Relaxed structures: Sr2Ag2NiO2Se2

One point defect at a time was put into Sr2Ag2NiO2Se2: Ag vacancy; Sr interstitial. The perfect cell has 36 atoms. Its lattice was held, and the atoms relaxed.

Sr2Ag2NiO2Se2 (I4/mmm), spin-polarized, relaxed in PBEsol:
{"group": "I4/mmm", "cell": {"a": 3.957, "c": 19.962}, "sites": [["Ag", "4d", 0, 0.5, 0.25], ["Ni", "2a", 0, 0, 0], ["O", "4c", 0, 0.5, 0], ["Se", "4e", 0, 0, 0.1551], ["Sr", "4e", 0, 0, 0.4171]]}

A neutral Ag vacancy in Sr2Ag2NiO2Se2 (I4/mmm), 36-atom cell, spin-polarized, relaxed in PBEsol:
35
Lattice="-7.9138 0 0 0 7.9138 0 1.9785 1.9785 -9.9812" pbc="T T T"
Ni -1.982 1.979 -9.974
O 0.002 1.978 -9.977
O -3.959 5.936 -9.965
O -5.935 7.916 -9.972
Sr -3.961 3.958 -8.321
Sr 0.004 3.957 -8.319
Sr -3.942 7.913 -8.313
Sr -0.015 7.913 -8.311
Se -1.978 2.01 -6.877
Se -1.978 5.904 -6.878
Se -5.935 1.981 -6.819
Se -5.936 5.933 -6.819
Ag -3.82 2.116 -4.991
Ag -0.137 2.115 -4.991
Ag -3.82 5.798 -4.991
Ag -0.138 5.798 -4.99
Ag -5.936 7.914 -4.991
Ag -1.979 7.914 -5.043
Ag -5.936 3.957 -4.938
Se -3.954 7.914 -3.162
Se -0.003 7.913 -3.162
Se -3.926 3.956 -3.103
Se -0.031 3.957 -3.104
Sr -5.935 1.993 -1.67
Sr -1.979 1.974 -1.662
Sr -5.935 5.92 -1.669
Sr -1.979 5.939 -1.661
O -3.957 1.976 0
O 0 1.977 -0.004
Ni -3.957 3.957 0
O -1.976 3.957 0
Ni 0 3.96 -0.007
O -3.957 5.937 -0.017
Ni -7.91 7.91 0
O -5.937 7.914 -0.009

A neutral Ag vacancy in Sr2Ag2NiO2Se2 (I4/mmm), 36-atom cell, spin-polarized, relaxed in r2SCAN (doubtful):
35
Lattice="-8.1712 0 0 0 8.1712 0 2.0428 2.0428 -9.7557" pbc="T T T"
O -4.089 10.212 -9.751
O -2.045 4.081 -9.747
O -4.09 6.13 -9.74
O 0.003 10.212 -9.75
Ni -2.043 2.039 -9.613
Sr -4.102 4.108 -8.129
Sr 0.017 4.109 -8.136
Sr -4.092 8.15 -8.131
Sr 0.007 8.149 -8.138
Se -2.034 2.076 -6.823
Se -2.033 6.102 -6.779
Se -6.136 2.052 -6.739
Se -6.138 6.119 -6.672
Ag -2.044 8.175 -4.957
Ag -3.966 2.172 -4.908
Ag -0.113 2.156 -4.878
Ag -3.949 5.992 -4.878
Ag -6.135 8.177 -4.878
Ag -6.132 4.087 -4.799
Ag -0.129 6.009 -4.847
Se -4.076 8.181 -3.083
Se -4.059 4.075 -2.976
Se -0.009 8.179 -3.016
Se -0.033 4.077 -2.933
Sr -6.106 2.035 -1.618
Sr -2.067 2.025 -1.62
Sr -6.107 6.135 -1.625
Sr -2.065 6.144 -1.627
Ni 0.004 4.086 -0.143
Ni 0 0 0
O -8.169 2.04 -0.006
Ni -4.088 4.088 0
O -2.039 4.087 -0.009
O -8.169 6.131 -0.005
O -4.088 6.133 -0.015

A neutral Sr interstitial in Sr2Ag2NiO2Se2 (I4/mmm), 36-atom cell, spin-polarized, relaxed in PBEsol (doubtful):
37
Lattice="-7.9138 0 0 0 7.9138 0 1.9785 1.9785 -9.9812" pbc="T T T"
O -4.081 2.106 -9.891
O -4.136 6.038 -9.892
O 1.814 8.003 -9.887
O -2.112 8.055 -9.885
Sr -0.159 4.061 -8.83
Sr -4.091 4.096 -8.411
Sr -0.135 8.048 -8.394
Sr -4.066 8.071 -8.278
Se -6.104 2.181 -7.108
Se -2.072 6.013 -7.117
Se -6.009 6.155 -6.996
Se -2.013 2.212 -6.909
Sr 0.024 4.248 -6.009
Ag -3.922 6.128 -5.207
Ag -5.967 8.408 -5.147
Ag -3.233 1.092 -5.035
Ag -5.137 3.249 -5.003
Ag -1.255 6.917 -4.902
Ag -0.504 1.677 -4.698
Ag -2.474 3.839 -4.589
Ag -6.43 5.922 -4.254
Se -0.163 4.025 -3.162
Se -4.217 7.892 -3.049
Se -0.045 7.862 -2.884
Se -4.275 4.167 -2.81
Sr -2.173 2.042 -1.812
Sr -6.115 2.062 -1.634
Sr -2.142 6.009 -1.617
Sr -6.094 6.038 -1.332
O -2.16 0.098 -0.171
O -4.123 2.054 -0.167
O -0.16 2.109 -0.185
O -2.107 4.06 -0.166
Ni -4.115 4.071 -0.059
Ni -4.114 0.103 -0.046
Ni -0.149 0.107 -0.042
Ni -0.151 4.068 0
